Relaxed structures: InCu3O2

One point defect at a time was put into InCu3O2: In vacancy; O interstitial. The perfect cell has 24 atoms. Its lattice was held, and the atoms relaxed.

A neutral In vacancy in InCu3O2 (R-3m), 24-atom cell, relaxed in PBE (VASP):
{"group": "R-3m", "cell": {"a": 11.871, "c": 9.822}, "sites": [["Cu", "18f", 0, 0.2521, 0], ["Cu", "18h", 0.083, 0.166, 0.6646], ["In", "9e", 0, 0.5, 0], ["O", "6c", 0, 0, 0.2639], ["O", "18h", 0.0011, 0.5006, 0.7402]]}

A neutral O interstitial in InCu3O2 (R-3m), 24-atom cell, relaxed in PBE (VASP):
25
Lattice="0 6.8537 3.2739 -5.9355 -3.4268 3.2739 5.9355 -3.4268 3.2739" pbc="T T T"
O -0.442 -0.259 2.378
Cu 1.213 -0.99 3.078
Cu -0.248 1.541 3.078
Cu 3.078 -3.306 3.168
Cu -1.322 4.314 3.168
In -5.853 -3.382 3.298
Cu 4.443 -0.797 3.313
Cu 1.535 4.241 3.313
Cu -1.712 -0.992 3.485
In 3.203 1.846 3.617
Cu -2.979 -3.448 3.783
O 2.863 -1.623 3.848
Cu -4.473 -0.86 3.783
O 0.029 3.286 3.848
O 1.445 0.831 3.996
O -3.01 -1.741 4.603
Cu 0.964 0.553 5.769
O 3.198 1.843 5.828
O 0.111 -3.472 6.072
O -2.949 1.827 6.072
In 2.939 -1.629 6.247
In 0.062 3.355 6.247
Cu 0.004 -1.754 6.742
Cu -1.514 0.876 6.742
O 0.041 0.02 7.335
